Mg2Pt9Ni (P4/mmm)

The starting structure is a calculated one from the Alexandria database (agm005839044).

Method
Structure relaxed by r2SCAN in our DFT code. Relaxed separately: the hybrid HSE06 (our DFT code), PBEsol (our DFT code) and the machine-learned potential PET-OMat-S.

Computing times, on virtual CPUs of a shared AMD EPYC server
Method | k-points | One run
r2SCAN (our DFT code) | 8×8×3 | 60 s on 1 CPU
PBEsol (our DFT code) | 8×8×3 | 50 s on 1 CPU
TM (VASP) | 8×8×3 | not given
r2SCAN+rVV10 (our DFT code) | 8×8×3 | 61 s on 2 CPUs
HISS (our DFT code) | 8×8×3 | 51 s on 8 CPUs
HSE06 (our DFT code) | 8×8×3 | 56 s on 8 CPUs
PET-OMat-S | n/a | under 1 s on 1 CPU
One run is the wall time to compute the 12-atom cell from scratch, at fixed geometry with those k-points, plus any analysis of its bands, orbitals and charges, which differs between methods.

The properties listed below are for a state with no moment on Ni. HSE06 tends to make a metal's bands too wide and its moments too large, so a GGA is often nearer to measurement. The density of states is a broadened average over interpolated bands, and can be 20% or more from the value at the Fermi level itself.

Structure
{"space_group": "P4/mmm (No. 123)", "abc_angstrom": [3.894, 3.894, 11.722], "angles": [90, 90, 90], "sites": [["Mg", "2g", 0, 0, 0.3312], ["Ni", "1a", 0, 0, 0], ["Pt", "1c", 0.5, 0.5, 0], ["Pt", "2e", 0, 0.5, 0.5], ["Pt", "2h", 0.5, 0.5, 0.3312], ["Pt", "4i", 0, 0.5, 0.1617]]}

Properties
Property | r2SCAN | HSE06 | PBEsol | PET-OMat-S
Formation energy (eV/atom) | −0.443 | −0.469 | −0.406 | −0.415
Volume per atom (Å³) | 14.82 | 14.69 | 14.60 | 15.17
Bulk modulus (GPa) | 223 | 224 | 231 | 191
Density of states within 0.4 eV of E_F (states/eV per atom) | 0.93 | 0.68 | 0.96 | n/a
Shear modulus (GPa) | 87 | 83 | 93 | 72
Debye temperature from elasticity (K) | 304 | 296 | 314 | 278
Highest phonon at Γ (cm⁻¹) | n/a | n/a | 293 | 277

It has no band gap in r2SCAN, and the states at the Fermi level are mainly Pt d and Ni d. It has none in HISS or HSE06 either.

Stability
At 0 K, PBEsol finds no imaginary vibration at the zone centre.